Relaxed structures: MoVS4

The amount of Al in MoVS4 was varied, by putting it in place of one V atom in cells of 36 and 24 atoms. In each cell the atoms and the lattice relaxed.

MoVS4 (P-3m1), spin-polarized, relaxed in PBE+D3(BJ) (VASP):
{"group": "P-3m1", "cell": {"a": 3.143, "c": 23.636}, "sites": [["Mo", "2d", "1/3", "2/3", 0.8725], ["S", "2d", "1/3", "2/3", 0.0612], ["S", "2d", "1/3", "2/3", 0.1937], ["S", "2d", "1/3", "2/3", 0.5602], ["S", "2d", "1/3", "2/3", 0.6854], ["V", "2d", "1/3", "2/3", 0.3774]]}

Al substituting for V in MoVS4 (P-3m1), 16.7% Al, spin-polarized, relaxed in PBE+D3(BJ) (VASP):
{"group": "P31m", "cell": {"a": 5.467, "c": 23.662}, "sites": [["Al", "1a", 0, 0, 0.6237], ["Mo", "1a", 0, 0, 0.1273], ["Mo", "2b", "1/3", "2/3", 0.1273], ["Mo", "3c", 0, 0.6665, 0.8733], ["S", "1a", 0, 0, 0.3143], ["S", "1a", 0, 0, 0.4391], ["S", "1a", 0, 0, 0.8072], ["S", "1a", 0, 0, 0.9392], ["S", "2b", "1/3", "2/3", 0.3142], ["S", "2b", "1/3", "2/3", 0.439], ["S", "2b", "1/3", "2/3", 0.8073], ["S", "2b", "1/3", "2/3", 0.9392], ["S", "3c", 0, 0.6523, 0.6864], ["S", "3c", 0, 0.6538, 0.5592], ["S", "3c", 0, 0.6667, 0.0613], ["S", "3c", 0, 0.6667, 0.1933], ["V", "2b", "1/3", "2/3", 0.6223], ["V", "3c", 0, 0.6666, 0.3768]]}

Al substituting for V in MoVS4 (P-3m1), 25% Al, spin-polarized, relaxed in PBE+D3(BJ) (VASP):
24
Lattice="3.1567 0 0 -1.5784 2.7338 0 0 0 47.4689" pbc="T T T"
S -0.08 1.865 1.382
Mo 1.498 0.954 2.94
S -0.08 1.865 4.5
S 3.077 0.043 7.45
Al -0.08 1.865 8.945
S 1.498 0.954 10.44
S -0.08 1.865 13.4
V 1.498 0.954 14.877
S -0.08 1.865 16.359
S 1.498 0.954 19.223
Mo -0.08 1.865 20.784
S 1.498 0.954 22.345
S -0.08 1.865 25.241
Mo 1.498 0.954 26.802
S -0.08 1.865 28.363
S 1.498 0.954 31.232
V -0.08 1.865 32.713
S 1.498 0.954 34.186
S -0.08 1.865 37.039
V 1.498 0.954 38.512
S -0.08 1.865 39.993
S 1.498 0.954 42.859
Mo -0.08 1.865 44.419
S 1.498 0.954 45.98
